Computed properties of YIn2Al (P4/mmm)

The starting structure is a calculated one from the Alexandria database (agm003168899).

Method
The geometry is from r2SCAN (our DFT code, 500 eV cutoff) under symmetry constraints. Values from the hybrid HSE06 (our DFT code) follow a separate relaxation.

Computing times, on virtual CPUs of a shared AMD EPYC server
Method | k-points | One run
r2SCAN (our DFT code) | 9×9×8 | 31 s on 1 CPU
SCAN (GPAW) | 9×9×8 | not given
HSE06 (our DFT code) | 7×7×7 | 46 s on 2 CPUs
HSE12s (our DFT code) | 7×7×7 | 55 s on 2 CPUs
One run is the wall time to compute the 4-atom cell from scratch, at fixed geometry with those k-points, plus any analysis of its bands, orbitals and charges, which differs between methods.

The plasma energy is the unscreened one, from the bands' slopes on the Fermi surface, which was sampled on a fine grid of its own, and not on the k-mesh. It is not the plasmon's energy, which is shifted by transitions between bands. Among metals that have been measured, Drude fits to optical data mostly come within 10% of such values for simple and noble metals. They are up to about 40% lower for transition metals and their compounds, and lower still for strongly correlated ones. The mean over directions is a root mean square. The resistivity is only the part that phonons cause in a perfect, ordered crystal, by the Boltzmann equation with harmonic phonons and no thermal expansion. In tests, half of 74 compounds measured 1.1 to 2 times r2SCAN's value, or 1.2 to 2.1 times PBEsol's, in part from their defects. A quarter measured more, carbides often several times as much, and a few about a third less than was computed. The mean over directions is the inverse of the mean conductivity, and is near a polycrystal's value. HSE06 tends to make a metal's bands too wide and its moments too large, so a GGA is often nearer to measurement.

Structure
{"space_group": "P4/mmm (No. 123)", "abc_angstrom": [4.478, 4.478, 4.543], "angles": [90, 90, 90], "sites": [["Al", "1c", 0.5, 0.5, 0], ["Y", "1a", 0, 0, 0], ["In", "2e", 0, 0.5, 0.5]]}

Stability
At 0 K, r2SCAN finds no imaginary vibration in a supercell of 108 atoms.

Properties
Property | r2SCAN | HSE06
Formation energy (eV/atom) | −0.463 | −0.456
Volume per atom (Å³) | 22.78 | 22.77
Resistivity from phonons at 300 K (mean over directions), in μΩ cm | 12.9 | n/a
Drude plasma energy (mean over directions), in eV | 6.32 | n/a

It has no band gap in r2SCAN. It has none in HSE06 or HSE12s either. VdW-DF2 in the program VASP disagrees on the volume per atom, giving 25.49 Å³.